Relaxed structures: Sn7Si

One point defect at a time was put into Sn7Si: Sn vacancy (next to 1 Si and 3 Sn); Si vacancy; Sn-on-Si antisite. The perfect cell has 32 atoms. Its lattice was held, and the atoms relaxed.

A neutral Sn vacancy (next to 1 Si and 3 Sn) in Sn7Si (P-43m), 32-atom cell, relaxed in PBE (Quantum ESPRESSO):
{"group": "R3m", "cell": {"a": 18.411, "c": 11.274}, "sites": [["Si", "3a", 0, 0, 0.2162], ["Si", "9b", 0.167, 0.334, 0.5861], ["Sn", "9b", 0.0624, 0.1248, 0.931], ["Sn", "9b", 0.0876, 0.1753, 0.6769], ["Sn", "9b", 0.1521, 0.076, 0.3253], ["Sn", "9b", 0.1629, 0.0815, 0.5829], ["Sn", "9b", 0.1667, 0.3334, 0.345], ["Sn", "18c", 0.0846, 0.4142, 0.9145], ["Sn", "18c", 0.0947, 0.4232, 0.6573]]}

A neutral Si vacancy in Sn7Si (P-43m), 32-atom cell, relaxed in PBE (Quantum ESPRESSO):
{"group": "I-43m", "cell": {"a": 13.019}, "sites": [["Si", "6b", 0, 0, 0.5], ["Sn", "8c", 0.0964, 0.0964, 0.0964], ["Sn", "24g", 0.0095, 0.2444, 0.2444], ["Sn", "24g", 0.1193, 0.1193, 0.6227]]}

A neutral Sn-on-Si antisite in Sn7Si (P-43m), 32-atom cell, relaxed in PBE (Quantum ESPRESSO):
{"group": "I-43m", "cell": {"a": 13.019}, "sites": [["Si", "6b", 0, 0, 0.5], ["Sn", "2a", 0, 0, 0], ["Sn", "8c", 0.1277, 0.1277, 0.1277], ["Sn", "24g", 0.0003, 0.2526, 0.7474], ["Sn", "24g", 0.1179, 0.1179, 0.6195]]}
